Relaxed structures: Pd2In3

Biaxial strain was applied to Pd2In3 in the (10-10) plane. Positive strain is tensile. The atoms and the rest of the lattice relaxed, so that the only stress is the imposed one.

Pd2In3 (P-3m1), -1% biaxial strain in the (10-10) plane, relaxed in r2SCAN (VASP):
{"group": "C2/m", "cell": {"a": 7.975, "b": 4.515, "c": 5.513, "beta": 90.0}, "sites": [["In", "2a", 0, 0, 0], ["In", "4i", 0.1649, 0.5, 0.3555], ["Pd", "4i", 0.1676, 0.5, 0.8509]]}

Pd2In3 (P-3m1), -1% biaxial strain in the (10-10) plane, relaxed in PBEsol (VASP):
{"group": "C2/m", "cell": {"a": 7.922, "b": 4.484, "c": 5.472, "beta": 90.01}, "sites": [["In", "2a", 0, 0, 0], ["In", "4i", 0.1648, 0.5, 0.3562], ["Pd", "4i", 0.1678, 0.5, 0.8524]]}

Pd2In3 (P-3m1), -2% biaxial strain in the (10-10) plane, relaxed in r2SCAN (VASP):
{"group": "C2/m", "cell": {"a": 8.059, "b": 4.469, "c": 5.458, "beta": 90.02}, "sites": [["In", "2a", 0, 0, 0], ["In", "4i", 0.1631, 0.5, 0.6443], ["Pd", "4i", 0.1686, 0.5, 0.1487]]}

Pd2In3 (P-3m1), -2% biaxial strain in the (10-10) plane, relaxed in PBEsol (VASP):
{"group": "C2/m", "cell": {"a": 8.006, "b": 4.438, "c": 5.417, "beta": 90.01}, "sites": [["In", "2a", 0, 0, 0], ["In", "4i", 0.1628, 0.5, 0.6436], ["Pd", "4i", 0.1689, 0.5, 0.1472]]}

Pd2In3 (P-3m1), -3% biaxial strain in the (10-10) plane, relaxed in r2SCAN (VASP):
{"group": "C2/m", "cell": {"a": 8.155, "b": 4.424, "c": 5.402, "beta": 90.08}, "sites": [["In", "2a", 0, 0, 0], ["In", "4i", 0.1611, 0.5, 0.644], ["Pd", "4i", 0.1697, 0.5, 0.1483]]}

Pd2In3 (P-3m1), -3% biaxial strain in the (10-10) plane, relaxed in PBEsol (VASP):
{"group": "C2/m", "cell": {"a": 8.108, "b": 4.393, "c": 5.361, "beta": 90.12}, "sites": [["In", "2a", 0, 0, 0], ["In", "4i", 0.1607, 0.5, 0.6431], ["Pd", "4i", 0.1702, 0.5, 0.1467]]}

Pd2In3 (P-3m1), -3% biaxial strain in the (10-10) plane, other dimensions held, relaxed in r2SCAN (VASP):
{"group": "C2/m", "cell": {"a": 7.899, "b": 4.424, "c": 5.402, "beta": 90.0}, "sites": [["In", "2a", 0, 0, 0], ["In", "4i", 0.1634, 0.5, 0.3561], ["Pd", "4i", 0.1683, 0.5, 0.8505]]}

Pd2In3 (P-3m1), -3% biaxial strain in the (10-10) plane, other dimensions held, relaxed in PBEsol (VASP):
{"group": "C2/m", "cell": {"a": 7.844, "b": 4.393, "c": 5.361, "beta": 90.0}, "sites": [["In", "2a", 0, 0, 0], ["In", "4i", 0.1633, 0.5, 0.3568], ["Pd", "4i", 0.1685, 0.5, 0.8517]]}
